Relaxed structures: Sc2Te3

In Sc2Te3, a fraction x of the Sc atoms was replaced by Al. Every composition used one cell of 10 atoms with 4 of these sites, and the atoms and the lattice relaxed.

Sc2Te3 (R-3), relaxed in PBEsol (GPAW):
{"group": "R-3", "cell": {"a": 7.029, "c": 20.157}, "sites": [["Sc", "3a", 0, 0, 0], ["Sc", "3b", 0, 0, 0.5], ["Sc", "6c", 0, 0, 0.1699], ["Te", "18f", 0.0015, 0.3316, 0.5846]]}

Sc2Te3 (R-3), relaxed in SCAN+rVV10 (VASP):
{"group": "R-3", "cell": {"a": 7.153, "c": 20.408}, "sites": [["Sc", "3a", 0, 0, 0], ["Sc", "3b", 0, 0, 0.5], ["Sc", "6c", 0, 0, 0.1718], ["Te", "18f", 0.0014, 0.3398, 0.7501]]}

Sc2Te3 (R-3), relaxed in WC (SIESTA):
{"group": "R-3", "cell": {"a": 7.053, "c": 20.245}, "sites": [["Sc", "3a", 0, 0, 0], ["Sc", "3b", 0, 0, 0.5], ["Sc", "6c", 0, 0, 0.1696], ["Te", "18f", 0.0001, 0.6695, 0.4151]]}

Sc3AlTe6 (R-3), relaxed in PBEsol (GPAW):
{"group": "R-3", "cell": {"a": 6.972, "c": 19.499}, "sites": [["Al", "3a", 0, 0, 0], ["Sc", "3b", 0, 0, 0.5], ["Sc", "6c", 0, 0, 0.1689], ["Te", "18f", 0.0014, 0.3368, 0.2549]]}

Sc3AlTe6 (R-3), relaxed in SCAN+rVV10 (VASP):
{"group": "R-3", "cell": {"a": 7.114, "c": 19.674}, "sites": [["Al", "3a", 0, 0, 0], ["Sc", "3b", 0, 0, 0.5], ["Sc", "6c", 0, 0, 0.1733], ["Te", "18f", 0.0048, 0.6593, 0.7468]]}

ScAlTe3 (R-3), relaxed in r2SCAN (VASP):
{"group": "R-3", "cell": {"a": 7.122, "c": 19.574}, "sites": [["Al", "3a", 0, 0, 0], ["Al", "3b", 0, 0, 0.5], ["Sc", "6c", 0, 0, 0.1741], ["Te", "18f", 0.0033, 0.3537, 0.2507]]}

ScAlTe3 (R-3), relaxed in PBEsol (GPAW):
{"group": "R-3", "cell": {"a": 6.987, "c": 19.273}, "sites": [["Al", "3a", 0, 0, 0], ["Al", "3b", 0, 0, 0.5], ["Sc", "6c", 0, 0, 0.1705], ["Te", "18f", 0.0074, 0.3253, 0.5863]]}

ScAlTe3 (R-3), relaxed in SCAN+rVV10 (VASP):
{"group": "R-3", "cell": {"a": 7.093, "c": 19.401}, "sites": [["Al", "3a", 0, 0, 0], ["Al", "3b", 0, 0, 0.5], ["Sc", "6c", 0, 0, 0.1744], ["Te", "18f", 0.0045, 0.3541, 0.2513]]}

ScAlTe3 (R-3), relaxed in WC (SIESTA):
{"group": "R-3", "cell": {"a": 7.019, "c": 19.433}, "sites": [["Al", "3a", 0, 0, 0], ["Al", "3b", 0, 0, 0.5], ["Sc", "6c", 0, 0, 0.1706], ["Te", "18f", 0.0063, 0.6812, 0.5863]]}

ScAl3Te6 (R3), relaxed in PBEsol (GPAW):
{"group": "R3", "cell": {"a": 6.955, "c": 19.316}, "sites": [["Al", "3a", 0, 0, 0.0049], ["Al", "3a", 0, 0, 0.5059], ["Al", "3a", 0, 0, 0.8255], ["Sc", "3a", 0, 0, 0.1704], ["Te", "9b", 0.0014, 0.6828, 0.4155], ["Te", "9b", 0.0248, 0.3454, 0.5823]]}

ScAl3Te6 (R3), relaxed in SCAN+rVV10 (VASP):
{"group": "R3", "cell": {"a": 7.015, "c": 19.431}, "sites": [["Al", "3a", 0, 0, 0.1756], ["Al", "3a", 0, 0, 0.4948], ["Al", "3a", 0, 0, 0.9951], ["Sc", "3a", 0, 0, 0.8274], ["Te", "9b", 0.0015, 0.681, 0.5835], ["Te", "9b", 0.0135, 0.3638, 0.7522]]}

Al2Te3 (R-3), relaxed in r2SCAN (VASP):
{"group": "R-3", "cell": {"a": 6.961, "c": 19.675}, "sites": [["Al", "3a", 0, 0, 0], ["Al", "3b", 0, 0, 0.5], ["Al", "6c", 0, 0, 0.1747], ["Te", "18f", 0.0081, 0.3519, 0.7538]]}

Al2Te3 (R-3), relaxed in PBEsol (GPAW):
{"group": "R-3", "cell": {"a": 6.888, "c": 19.403}, "sites": [["Al", "3a", 0, 0, 0], ["Al", "3b", 0, 0, 0.5], ["Al", "6c", 0, 0, 0.1734], ["Te", "18f", 0.0042, 0.6569, 0.7521]]}

Al2Te3 (R-3), relaxed in SCAN+rVV10 (VASP):
{"group": "R-3", "cell": {"a": 6.932, "c": 19.491}, "sites": [["Al", "3a", 0, 0, 0], ["Al", "3b", 0, 0, 0.5], ["Al", "6c", 0, 0, 0.1748], ["Te", "18f", 0.0072, 0.6561, 0.7533]]}
